Relaxed structures: PbSnO2

Biaxial strain was applied to PbSnO2 in the (001) plane. Positive strain is tensile. Indices refer to the conventional cell of the ordered crystal (Pma2). The atoms and the rest of the lattice relaxed, so that the only stress is the imposed one.

PbSnO2 (Pma2), unstable to distortion according to a learned potential, relaxed in rev-vdW-DF2 (VASP):
{"group": "Pma2", "cell": {"a": 4.614, "b": 5.563, "c": 5.853}, "sites": [["O", "2c", 0.25, 0.357, 0.8621], ["O", "2c", 0.25, 0.84, 0.1216], ["Pb", "2c", 0.25, 0.2393, 0.2405], ["Sn", "2c", 0.25, 0.731, 0.7758]]}

PbSnO2 (Pma2), -1% biaxial strain in the (001) plane, relaxed in rev-vdW-DF2 (VASP):
{"group": "Pma2", "cell": {"a": 4.567, "b": 5.508, "c": 5.876}, "sites": [["O", "2c", 0.25, 0.3558, 0.8623], ["O", "2c", 0.25, 0.8395, 0.121], ["Pb", "2c", 0.25, 0.2422, 0.2415], ["Sn", "2c", 0.25, 0.7335, 0.7752]]}

PbSnO2 (Pma2), +1% biaxial strain in the (001) plane, relaxed in rev-vdW-DF2 (VASP):
{"group": "Pma2", "cell": {"a": 4.66, "b": 5.619, "c": 5.83}, "sites": [["O", "2c", 0.25, 0.3582, 0.862], ["O", "2c", 0.25, 0.8405, 0.1221], ["Pb", "2c", 0.25, 0.2363, 0.2395], ["Sn", "2c", 0.25, 0.7283, 0.7763]]}

PbSnO2 (Pma2), +2% biaxial strain in the (001) plane, relaxed in rev-vdW-DF2 (VASP):
{"group": "Pma2", "cell": {"a": 4.706, "b": 5.675, "c": 5.807}, "sites": [["O", "2c", 0.25, 0.3592, 0.862], ["O", "2c", 0.25, 0.8408, 0.1225], ["Pb", "2c", 0.25, 0.2332, 0.2387], ["Sn", "2c", 0.25, 0.7256, 0.7769]]}

PbSnO2 (Pma2), +2% biaxial strain in the (001) plane, other dimensions held, relaxed in rev-vdW-DF2 (VASP):
{"group": "Pma2", "cell": {"a": 4.706, "b": 5.675, "c": 5.852}, "sites": [["O", "2c", 0.25, 0.3591, 0.8634], ["O", "2c", 0.25, 0.8408, 0.1215], ["Pb", "2c", 0.25, 0.2331, 0.2368], ["Sn", "2c", 0.25, 0.7254, 0.7783]]}
